Magnetic moments of Zr2Mn3Ge (Ama2)

The starting structure is that of Zr2Fe3Si (P63/mmc), with Fe replaced by Mn, and Si replaced by Ge.

VASP relaxed the atoms and the lattice in PBE, with PBE PAW potentials (Mn_pv, Ge_d, Zr_sv), a 520 eV cutoff, Gaussian smearing of 0.1 eV and 6×6×3 k-points along the computed cell's own vectors. The spins are collinear and spin–orbit coupling is left out, so no moment has an orbital part. An atom's moment is the part within a sphere round it, so the atoms' moments needn't add up to the cell's. In a test, such moments on V to Ni lay typically 0.2 to 0.4 μB from measured ordered moments. In a test, a search of spin orders like the one below ended with antiparallel spins for three in four known antiferromagnets, and with parallel ones for seven in eight ferromagnets.

Computing times, on virtual CPUs of a shared server
Method | k-points | Work | Runs | Total CPU time
PBE (VASP) | 6×6×3 | 1 cell of 12 atoms, relaxed | 13 | 5.9 h
A total includes any relaxation, mostly from another method's geometry, and further runs for band edges, spin states, other properties or references, whose cells and meshes can differ.

The relaxed crystal lies within 0.1 Å of the higher symmetry P63/mmc. In a test of crystals so near a higher symmetry, about one in twenty had stopped over 1 meV per atom short of its minimum. The PBE formation energy is against the pure elements, each relaxed by the same method, and has no fitted corrections. In a test on known compounds, such values lay typically 0.05 eV per atom from measured enthalpies, and over 0.18 in one case of ten. It doesn't show whether the crystal is stable against other compounds.

The crystal is orthorhombic (Ama2). Its 12-atom cell in fractional coordinates:
a, b, c = 5.052, 5.052, 8.232 Å; α, β, γ = 90°, 90°, 120.68°
Mn 0.8223 0.6514 0.25
Mn 0.8226 0.1672 0.25
Mn 0.1805 0.3607 0.75
Mn 0.3607 0.1805 0.25
Mn 0.6514 0.8223 0.75
Mn 0.1672 0.8226 0.75
Ge 0.0006 0.0006 0
Ge 0.0006 0.0006 0.5
Zr 0.3313 0.6658 0.4339
Zr 0.6658 0.3313 0.9339
Zr 0.3313 0.6658 0.0661
Zr 0.6658 0.3313 0.5661

Spin moments in μB, in the same order of atoms:
PBE: 1.50 1.50 1.03 −1.03 −1.50 −1.50 0.00 0.00 −0.06 0.06 −0.06 0.06

Net spin moment of the 12-atom cell: PBE gives 0.00 μB
Formation energy: PBE gives −0.357 eV/atom
Volume: PBE gives 15.06 Å³ per atom

In PBE the state given has antiparallel spins that cancel, and no gap or one of under 0.1 eV. Its spins started with sizes of 4 μB on Mn. The crystal was first relaxed from a start with parallel spins, and two other patterns of signs were then tried at that geometry. The lower lay 6 meV per atom of Mn below the first state, so it was relaxed in its turn and is the one given. The first had parallel spins, with a net moment of 2.30 μB for this cell. So small a difference leaves the true order open. The relaxation kept the symmetry of the atoms and their starting spins. Any distortions of under 0.02 Å were then averaged out. The crystal started in the space group P63/mmc and ended in Ama2. That change may belong to this one state at 0 K, and need not be seen in a sample.